Tetragonal Er2SbO2 from first principles

This crystal was modelled from La2BiO2 (I4/mmm) by replacing Bi by Sb, then replacing La by Er.

How was it computed?
Our DFT code relaxed the cell in PBEsol, with our DFT code's soft PAW datasets, plane waves to 420 eV, Gaussian smearing of 0.1 eV. A copy was also relaxed with the hybrid HSE06 (our DFT code).

Computing times, on virtual CPUs of a shared AMD EPYC server
Method | k-points | One run
PBEsol (our DFT code) | 10×10×10 | 2.6 min on 1 CPU
r2SCAN (our DFT code) | 10×10×10 | 89 s on 2 CPUs
MS1 (VASP) | 10×10×10 | not given
HSE06 (our DFT code) | 8×8×8 | 1.7 min on 16 CPUs
One run is the wall time to compute the 5-atom cell from scratch, at fixed geometry with those k-points, plus any analysis of its bands, orbitals and charges, which differs between methods.

PBEsol: Without U the 4f levels lie too near the Fermi level. HSE06: An open 4f shell can settle in one of several states, which need not be the lowest. HSE06 tends to make a metal's bands too wide and its moments too large, so a GGA is often nearer to measurement. The density of states is a broadened average over interpolated bands, and can be 20% or more from the value at the Fermi level itself. Bulk Er2SbO2 was computed with parallel spins. At its relaxed geometry under PBEsol, the lower of two antiparallel starts ends within 15 meV per magnetic atom, so the true order is left open.

What does the calculation predict?
Property | Method and value
Formation energy (eV/atom) | PBEsol gives −2.580
Spin moment per atom (μB) | PBEsol gives 1.14, HSE06 gives 1.20
Volume per atom (Å³) | PBEsol gives 19.03, HSE06 gives 19.21
Density of states at E_F (states/eV per atom) | PBEsol gives 2.21, HSE06 gives 0.11

It has no band gap in PBEsol, and the states at the Fermi level are mainly Er f. It has none in HSE06 either. In VASP, PBEsol gives a density of states at E_F of 2.61 states/eV per atom. All-electron PBEsol in the program FLEUR disagrees on the density of states at E_F, giving 5.67 states/eV per atom.

What has been measured?
The measured lattice constant a is 3.8151 Å at 293 K (Wang, 2013), while PBEsol gives 3.753 Å. The measured lattice constant c is 13.007 Å at 293 K (Wang, 2013), while PBEsol gives 13.515 Å.

What is known of its stability?
At 0 K, the machine-learned potential SevenNet-l3i5 finds no imaginary vibration in a supercell of 20 atoms.

Where are the atoms?
data_Er2SbO2
_symmetry_space_group_name_H-M 'I4/mmm'
_symmetry_Int_Tables_number 139
_cell_length_a 3.753
_cell_length_b 3.753
_cell_length_c 13.515
_cell_angle_alpha 90
_cell_angle_beta 90
_cell_angle_gamma 90
loop_
_atom_site_label
_atom_site_fract_x
_atom_site_fract_y
_atom_site_fract_z
O1 0 0.5 0.25
Er1 0 0 0.3331
Sb1 0 0 0